Relaxed structures: Y3Sc2AlN6

A uniaxial stress strained Y3Sc2AlN6 along [11-20]. Positive strain is tensile. The atoms and the rest of the lattice relaxed, so that the only stress is the imposed one.

Y3Sc2AlN6 (P3m1), -2.4% uniaxial strain along [11-20], relaxed in PBE (VASP):
{"group": "Cm", "cell": {"a": 5.77, "b": 3.222, "c": 16.097, "beta": 90.52}, "sites": [["Al", "2a", 0.4985, 0.5, 0.4967], ["N", "2a", 0.0026, 0, 0.2476], ["N", "2a", 0.1541, 0.5, 0.5663], ["N", "2a", 0.1694, 0.5, 0.0869], ["N", "2a", 0.3361, 0, 0.9263], ["N", "2a", 0.3433, 0, 0.427], ["N", "2a", 0.4947, 0.5, 0.7458], ["Sc", "2a", 0.0021, 0, 0.0069], ["Sc", "2a", 0.3364, 0, 0.1671], ["Y", "2a", 0.1649, 0.5, 0.8363], ["Y", "2a", 0.1733, 0.5, 0.3379], ["Y", "2a", 0.3244, 0, 0.6553]]}

Y3Sc2AlN6 (P3m1), -1.2% uniaxial strain along [11-20], relaxed in PBE (VASP):
{"group": "Cm", "cell": {"a": 5.744, "b": 3.262, "c": 16.061, "beta": 90.28}, "sites": [["Al", "2a", 0.4993, 0.5, 0.4967], ["N", "2a", 0.0015, 0, 0.2477], ["N", "2a", 0.1602, 0.5, 0.5662], ["N", "2a", 0.1681, 0.5, 0.087], ["N", "2a", 0.3347, 0, 0.9263], ["N", "2a", 0.3386, 0, 0.427], ["N", "2a", 0.4972, 0.5, 0.7458], ["Sc", "2a", 0.0011, 0, 0.0068], ["Sc", "2a", 0.335, 0, 0.1671], ["Y", "2a", 0.1656, 0.5, 0.8363], ["Y", "2a", 0.1702, 0.5, 0.338], ["Y", "2a", 0.3286, 0, 0.6552]]}

Y3Sc2AlN6 (P3m1), +1.2% uniaxial strain along [11-20], relaxed in PBE (VASP):
{"group": "Cm", "cell": {"a": 5.695, "b": 3.341, "c": 16.005, "beta": 90.3}, "sites": [["Al", "2a", 0.4992, 0.5, 0.4967], ["N", "2a", 0.0017, 0, 0.2478], ["N", "2a", 0.1679, 0.5, 0.9261], ["N", "2a", 0.172, 0.5, 0.4268], ["N", "2a", 0.3267, 0, 0.5665], ["N", "2a", 0.3348, 0, 0.0869], ["N", "2a", 0.497, 0.5, 0.7457], ["Sc", "2a", 0.0011, 0, 0.0068], ["Sc", "2a", 0.1685, 0.5, 0.1671], ["Y", "2a", 0.1618, 0.5, 0.6552], ["Y", "2a", 0.3322, 0, 0.8362], ["Y", "2a", 0.3371, 0, 0.338]]}

Y3Sc2AlN6 (P3m1), +2.4% uniaxial strain along [11-20], relaxed in PBE (VASP):
{"group": "Cm", "cell": {"a": 5.672, "b": 3.381, "c": 15.984, "beta": 90.61}, "sites": [["Al", "2a", 0.4987, 0.5, 0.4967], ["N", "2a", 0.0034, 0, 0.2478], ["N", "2a", 0.1691, 0.5, 0.9261], ["N", "2a", 0.1774, 0.5, 0.4266], ["N", "2a", 0.3201, 0, 0.5667], ["N", "2a", 0.3363, 0, 0.0869], ["N", "2a", 0.494, 0.5, 0.7458], ["Sc", "2a", 0.0021, 0, 0.0068], ["Sc", "2a", 0.1703, 0.5, 0.1671], ["Y", "2a", 0.1568, 0.5, 0.6553], ["Y", "2a", 0.3309, 0, 0.8363], ["Y", "2a", 0.3409, 0, 0.3379]]}

Y3Sc2AlN6 (P3m1), +2.4% uniaxial strain along [11-20], other dimensions held, relaxed in PBE (VASP):
{"group": "Cm", "cell": {"a": 5.718, "b": 3.381, "c": 16.031, "beta": 90.0}, "sites": [["Al", "2a", 0.499, 0.5, 0.5033], ["N", "2a", 0.0019, 0, 0.7521], ["N", "2a", 0.1684, 0.5, 0.074], ["N", "2a", 0.1733, 0.5, 0.5734], ["N", "2a", 0.325, 0, 0.4332], ["N", "2a", 0.3352, 0, 0.9131], ["N", "2a", 0.4964, 0.5, 0.2542], ["Sc", "2a", 0.0014, 0, 0.9932], ["Sc", "2a", 0.1688, 0.5, 0.8329], ["Y", "2a", 0.1607, 0.5, 0.3447], ["Y", "2a", 0.332, 0, 0.1638], ["Y", "2a", 0.3378, 0, 0.662]]}
